Relaxed structures: ZrTiSi4

Films of ZrTiSi4 with (110) faces were cut to different thicknesses. Each has the bulk's composition, and bare surfaces. Indices refer to the conventional cell of the ordered crystal (F222). The in-plane lattice was held at the bulk's, and all atoms relaxed.

The (110) surface of ZrTiSi4 (F222), 4.3 Å film, relaxed in PBE (GPAW):
12
Lattice="4.9289 0 0 0 8.7943 0 0 0 16.5223" pbc="T T F"
Si 2.4 3.723 6.73
Si 4.852 2.81 6.82
Zr 1.271 6.21 6.99
Ti 3.803 0.401 7.237
Si 1.305 0.065 7.913
Si 3.715 6.578 7.949
Si 2.383 2.181 8.573
Si 4.793 4.462 8.61
Ti 2.294 4.798 9.285
Zr 4.826 1.813 9.532
Si 1.245 7.207 9.703
Si 3.698 8.12 9.792

The (110) surface of ZrTiSi4 (F222), 6.4 Å film, relaxed in PBE (GPAW):
18
Lattice="4.9289 0 0 0 8.7943 0 0 0 18.6686" pbc="T T F"
Si 4.288 2.373 6.474
Si 2.684 4.302 6.645
Zr 1.296 6.513 7.234
Ti 3.788 0.054 7.554
Si 4.897 4.381 7.931
Si 2.392 2.204 7.998
Si 1.339 0.046 8.436
Si 3.741 6.509 8.528
Zr 4.887 2.171 9.334
Ti 2.422 4.427 9.334
Si 1.103 6.509 10.14
Si 3.505 0.046 10.233
Si 2.452 2.204 10.67
Si 4.876 4.381 10.737
Ti 1.056 0.054 11.115
Zr 3.549 6.513 11.435
Si 2.16 4.302 12.024
Si 0.556 2.373 12.194

The (110) surface of ZrTiSi4 (F222), 8.6 Å film, relaxed in PBE (GPAW):
24
Lattice="4.9289 0 0 0 8.7943 0 0 0 20.8148" pbc="T T F"
Si 4.266 2.444 6.541
Si 2.63 4.314 6.698
Zr 1.258 6.522 7.084
Ti 3.7 0.064 7.362
Si 0.016 4.394 7.986
Si 2.393 2.171 8.102
Si 3.701 6.535 8.459
Si 1.241 8.778 8.475
Zr 4.891 2.171 9.405
Ti 2.452 4.388 9.423
Si 1.133 6.59 9.891
Si 3.472 8.792 9.973
Si 0.119 4.395 10.842
Si 2.458 2.193 10.924
Zr 3.629 6.568 11.41
Ti 1.139 8.786 11.392
Si 2.35 4.381 12.34
Si 4.818 2.138 12.356
Si 1.198 6.568 12.713
Si 3.575 8.791 12.829
Ti 4.82 4.461 13.453
Zr 2.332 2.125 13.731
Si 0.961 8.711 14.117
Si 4.254 6.841 14.274
